Crystal record: KAsS2 (P-3m1)

KAsS2 was modelled from KBiS2 (P-3m1) by replacing Bi by As.

We optimised the atoms and lattice with plane-wave r2SCAN in our DFT code, keeping the symmetry. For comparison we relaxed it with the hybrid HSE06 (VASP) and PBEsol (VASP).

Computing times, on virtual CPUs of a shared AMD EPYC server
Method | k-points | One run
r2SCAN (our DFT code) | 8×8×4 | 17 s on 1 CPU
PBEsol (VASP) | 8×8×4 | not given
SCAN (GPAW) | 8×8×4 | not given
HISS (our DFT code) | 4×4×2 | 20 s on 1 CPU
HSE06 (VASP) | 4×4×2 | not given
RPA@r2SCAN (VASP) | n/a | not given
One run is the wall time to compute the 4-atom cell from scratch, at fixed geometry with those k-points, plus any analysis of its bands, orbitals and charges, which differs between methods. Semilocal runs correct the energies, forces and stresses of HISS (our DFT code) and HSE06 (VASP) for a coarse k-mesh, and a single run's time leaves them out. The RPA's time for a cell covers about twenty starts of its program, on the primitive cell and several k-meshes, which count as one run.

A machine-learned potential finds that this structure, once disturbed, distorts and gains at least 100 meV per atom. The formation energy's elemental references include the S8 molecule. The HSE06 k-mesh is coarse, which can put its gap about 0.05 eV off.

data_KAsS2
_symmetry_space_group_name_H-M 'P-3m1'
_symmetry_Int_Tables_number 164
_cell_length_a 3.812
_cell_length_b 3.812
_cell_length_c 7.362
_cell_angle_alpha 90
_cell_angle_beta 90
_cell_angle_gamma 120
loop_
_atom_site_label
_atom_site_fract_x
_atom_site_fract_y
_atom_site_fract_z
S1 0.3333 0.6667 0.3078
K1 0 0 0
As1 0 0 0.5

At 0 K, r2SCAN finds it unstable, with imaginary vibration at the zone centre (down to 77i cm⁻¹), though PBEsol finds no imaginary vibration at the zone centre. The RPA's numerical error is about 5 meV per atom in a crystal with a clear gap and 15 in one without, or at times three times that, so it doesn't resolve smaller differences. In RPA@r2SCAN (VASP), at the r2SCAN geometry, this crystal's formation energy from the elements is −0.649 eV/atom.

Property | r2SCAN | HSE06 | PBEsol
Band gap (eV) | 1.00 | 1.36 | 0.76
Formation energy (eV/atom) | −0.613 | −0.485 | −0.574
Volume per atom (Å³) | 23.16 | 22.95 | 22.56
Mean static permittivity | n/a | n/a | 164.7
Bulk modulus (GPa) | n/a | 49 | 50
Harmonic-mean electron mass (m_e) | 0.226 | 0.224 | 0.205

In r2SCAN the gap is indirect; the valence edge is mainly S p; the conduction edge is mainly As p and S s. Local-orbital LDA in the program SIESTA disagrees on the formation energy, giving −0.770 eV/atom. The cohesive energies that follow leave out zero-point motion and spin-orbit coupling. Auxiliary-field quantum Monte Carlo (AFQMC, in our DFT code with VASP) gives a cohesive energy of 3.03 ± 0.05 eV/atom at the r2SCAN geometry, while PBEsol gives 3.35, r2SCAN gives 3.01, Hartree-Fock gives 1.03 and the RPA on Hartree-Fock's orbitals gives 2.56.